Relaxed structures: Sr2RuPt3Ge4

One point defect at a time was put into Sr2RuPt3Ge4: Pt vacancy (5-fold site); Sr-on-Pt antisite (5-fold site); Pt interstitial. The perfect cell has 30 atoms. Its lattice was held, and the atoms relaxed.

Sr2RuPt3Ge4 (P-4m2), relaxed in PBEsol:
{"group": "P-4m2", "cell": {"a": 4.272, "c": 10.371}, "sites": [["Ge", "1c", 0.5, 0.5, 0.5], ["Ge", "1d", 0, 0, 0.5], ["Ge", "2g", 0, 0.5, 0.8744], ["Pt", "1b", 0.5, 0.5, 0], ["Pt", "2g", 0, 0.5, 0.6288], ["Ru", "1a", 0, 0, 0], ["Sr", "2g", 0, 0.5, 0.2516]]}

Sr2RuPt3Ge4 (P-4m2), relaxed in r2SCAN+D3(BJ):
{"group": "P-4m2", "cell": {"a": 4.286, "c": 10.337}, "sites": [["Ge", "1c", 0.5, 0.5, 0.5], ["Ge", "1d", 0, 0, 0.5], ["Ge", "2g", 0, 0.5, 0.875], ["Pt", "1b", 0.5, 0.5, 0], ["Pt", "2g", 0, 0.5, 0.6273], ["Ru", "1a", 0, 0, 0], ["Sr", "2g", 0, 0.5, 0.2519]]}

A neutral Pt vacancy (5-fold site) in Sr2RuPt3Ge4 (P-4m2), 30-atom cell, relaxed in r2SCAN:
29
Lattice="4.3057 -4.3057 0 4.3057 8.6113 0 0 0 10.4081" pbc="T T T"
Pt 2.193 -2.134 0.006
Ru 0.017 0.034 -0.001
Pt 6.418 2.134 0.006
Ru 4.289 4.271 -0.001
Ge 2.166 0.018 1.319
Ge 6.445 -0.018 1.319
Ge 6.458 4.306 1.27
Sr 4.306 6.458 2.541
Sr 4.308 -2.153 2.666
Sr 4.303 2.153 2.666
Pt 6.458 4.306 3.797
Pt 2.118 -0.03 3.909
Pt 2.187 4.335 3.909
Ge 4.306 0 5.21
Ge 2.153 2.153 5.216
Ge 6.626 2.196 5.248
Ge 6.291 6.415 5.248
Ge 4.349 4.477 5.254
Ge 4.262 8.44 5.254
Pt 4.23 -2.221 6.443
Pt 4.381 2.221 6.443
Sr 2.136 -0.016 7.738
Sr 2.17 4.322 7.738
Sr 6.458 4.306 7.808
Ge 4.325 -2.132 9.069
Ge 4.287 2.132 9.069
Ge 4.306 6.458 9.233
Ru 4.306 0 10.396
Pt 2.153 2.153 10.394

A neutral Pt vacancy (5-fold site) in Sr2RuPt3Ge4 (P-4m2), 30-atom cell, relaxed in PBEsol:
29
Lattice="4.2721 -4.2721 0 4.2723 8.5443 0 0 0 10.371" pbc="T T T"
Pt 2.172 -2.12 0.001
Pt 6.372 2.12 0.001
Ge 2.147 0.015 1.321
Ge 6.397 -0.015 1.321
Ge 6.408 4.272 1.277
Sr 4.272 6.408 2.528
Sr 4.272 -2.138 2.649
Sr 4.272 2.138 2.649
Pt 6.408 4.272 3.792
Pt 2.105 -0.026 3.873
Pt 2.167 4.299 3.873
Ge 4.272 0 5.193
Ge 2.136 2.136 5.197
Ge 6.578 2.17 5.242
Ge 4.306 4.446 5.247
Ge 6.239 6.375 5.242
Ge 4.238 8.371 5.247
Pt 4.199 -2.204 6.442
Pt 4.346 2.204 6.442
Sr 2.125 -0.012 7.72
Sr 2.147 4.284 7.72
Sr 6.408 4.272 7.784
Ge 4.289 -2.117 9.023
Ge 4.255 2.118 9.023
Ge 4.272 6.408 9.163
Ru 4.287 -4.241 10.364
Ru 4.272 0 10.358
Pt 2.136 2.136 10.357
Ru 4.258 4.241 10.364

A neutral Sr-on-Pt antisite (5-fold site) in Sr2RuPt3Ge4 (P-4m2), 30-atom cell, relaxed in r2SCAN:
30
Lattice="4.3057 -4.3057 0 4.3057 8.6113 0 0 0 10.4081" pbc="T T T"
Ru 4.303 -4.28 0.041
Pt 2.181 -2.149 0.048
Ru 4.306 0 0.042
Pt 6.43 2.149 0.048
Pt 2.153 2.153 0.029
Ru 4.309 4.28 0.041
Ge 2.126 -0.009 1.341
Ge 2.179 4.315 1.341
Ge 6.458 4.306 1.334
Sr 4.382 -2.067 2.5
Sr 4.229 2.067 2.5
Sr 4.306 6.458 2.631
Pt 6.458 4.306 3.807
Pt 2.18 0.032 3.867
Pt 6.431 -0.032 3.867
Ge 4.327 -3.963 4.999
Ge 2.487 -2.131 4.992
Ge 6.125 2.131 4.992
Ge 4.285 3.963 4.999
Ge 4.306 0 5.238
Ge 2.153 2.153 5.243
Sr 4.306 6.458 6.375
Pt 4.299 -2.148 6.703
Pt 4.313 2.148 6.703
Sr 6.382 -0.074 7.847
Sr 2.23 0.074 7.847
Sr 6.458 4.306 7.882
Ge 4.314 -2.141 9.164
Ge 4.298 2.141 9.164
Ge 4.306 6.458 9.31

A neutral Sr-on-Pt antisite (5-fold site) in Sr2RuPt3Ge4 (P-4m2), 30-atom cell, relaxed in PBEsol:
30
Lattice="4.2721 -4.2721 0 4.2723 8.5443 0 0 0 10.371" pbc="T T T"
Ru 4.273 -4.238 0.039
Pt 2.173 -2.128 0.049
Ru 4.272 0 0.04
Pt 2.136 2.136 0.027
Pt 6.371 2.128 0.049
Ru 4.272 4.239 0.039
Ge 2.115 -0.003 1.344
Ge 2.158 4.275 1.344
Ge 6.408 4.272 1.328
Sr 4.343 -2.057 2.5
Sr 4.201 2.057 2.5
Sr 4.272 6.408 2.611
Pt 2.172 0.039 3.834
Pt 6.372 -0.039 3.834
Pt 6.408 4.272 3.777
Ge 4.293 -3.97 4.982
Ge 2.431 -2.115 4.977
Ge 6.113 2.115 4.977
Ge 4.251 3.97 4.982
Ge 4.272 0 5.226
Ge 2.136 2.136 5.227
Sr 4.272 6.408 6.41
Pt 4.256 -2.142 6.665
Pt 4.288 2.142 6.665
Sr 6.33 -0.073 7.819
Sr 2.214 0.073 7.819
Sr 6.408 4.272 7.875
Ge 4.284 -2.12 9.112
Ge 4.26 2.12 9.112
Ge 4.272 6.408 9.288

A neutral Pt interstitial in Sr2RuPt3Ge4 (P-4m2), 30-atom cell, relaxed in r2SCAN:
31
Lattice="4.3057 -4.3057 0 4.3057 8.6113 0 0 0 10.4081" pbc="T T T"
Ge 6.457 4.251 1.137
Ge 2.154 -0.018 1.188
Ge 2.15 4.276 1.203
Sr 4.273 6.33 2.409
Sr 4.322 -2.216 2.472
Sr 4.337 2.103 2.459
Pt 6.387 4.184 3.63
Pt 2.206 -0.121 3.679
Pt 2.201 4.272 3.779
Ge 4.27 8.327 4.794
Ge 2.31 2.073 4.945
Ge 4.318 0.013 5.023
Ge 6.312 6.344 4.956
Ge 6.464 2.113 5.072
Ge 4.362 4.208 5.081
Pt 4.298 -2.414 5.77
Pt 4.36 2.091 6.447
Pt 4.299 6.419 6.41
Pt 4.235 -0.466 7.537
Sr 1.631 0.179 7.608
Sr 6.496 4.342 7.631
Sr 2.565 4.281 7.691
Ge 4.35 2.037 8.955
Ge 4.309 6.429 8.981
Ge 4.272 -2.145 9.259
Ru 4.307 0.025 10.348
Pt 2.212 2.138 10.316
Pt 6.47 2.115 10.267
Ru 4.302 4.251 10.287
Pt 6.387 6.436 10.341
Ru 4.305 8.561 10.286

A neutral Pt interstitial in Sr2RuPt3Ge4 (P-4m2), 30-atom cell, relaxed in PBEsol:
31
Lattice="4.2721 -4.2721 0 4.2723 8.5443 0 0 0 10.371" pbc="T T T"
Ge 6.408 4.216 1.136
Ge 2.133 -0.021 1.193
Ge 2.136 4.236 1.205
Sr 4.298 2.083 2.45
Sr 4.243 6.29 2.399
Sr 4.288 -2.202 2.459
Pt 6.337 4.16 3.602
Pt 2.19 -0.119 3.664
Pt 2.179 4.237 3.734
Ge 4.235 8.28 4.781
Ge 2.278 2.059 4.932
Ge 6.274 6.293 4.944
Ge 4.292 0.003 5.005
Ge 6.416 2.095 5.043
Ge 4.319 4.19 5.052
Pt 4.263 -2.389 5.819
Pt 4.329 2.094 6.418
Pt 4.26 6.372 6.398
Pt 4.211 -0.406 7.526
Sr 1.614 0.149 7.589
Sr 6.439 4.298 7.61
Sr 2.563 4.24 7.669
Ge 4.318 2.013 8.913
Ge 4.275 6.373 8.941
Ge 4.238 -2.136 9.19
Pt 6.421 2.091 10.232
Ru 4.27 4.208 10.246
Ru 4.272 8.492 10.246
Ru 4.273 0.018 10.317
Pt 2.193 2.116 10.273
Pt 6.34 6.384 10.299

A neutral Pt interstitial in Sr2RuPt3Ge4 (P-4m2), 30-atom cell, relaxed in r2SCAN+D3(BJ):
31
Lattice="4.2865 -4.2865 0 4.2865 8.573 0 0 0 10.3366" pbc="T T T"
Ge 6.429 4.232 1.129
Ge 2.143 -0.018 1.184
Ge 2.142 4.254 1.202
Sr 4.317 2.096 2.444
Sr 4.255 6.303 2.391
Sr 4.302 -2.209 2.456
Pt 6.361 4.17 3.6
Pt 2.196 -0.121 3.656
Pt 2.19 4.254 3.75
Ge 4.251 8.29 4.761
Ge 2.296 2.065 4.914
Ge 6.285 6.316 4.926
Ge 4.3 0.013 4.986
Ge 6.438 2.107 5.034
Ge 4.343 4.196 5.042
Pt 4.277 -2.406 5.748
Pt 4.343 2.092 6.399
Pt 4.278 6.389 6.372
Pt 4.216 -0.444 7.486
Sr 1.623 0.169 7.557
Sr 2.555 4.258 7.637
Sr 6.467 4.319 7.581
Ge 4.329 2.024 8.89
Ge 4.289 6.397 8.915
Ge 4.253 -2.138 9.18
Pt 2.2 2.127 10.243
Pt 6.441 2.102 10.197
Ru 4.282 4.228 10.215
Ru 4.285 8.523 10.214
Ru 4.288 0.02 10.284
Pt 6.361 6.408 10.266
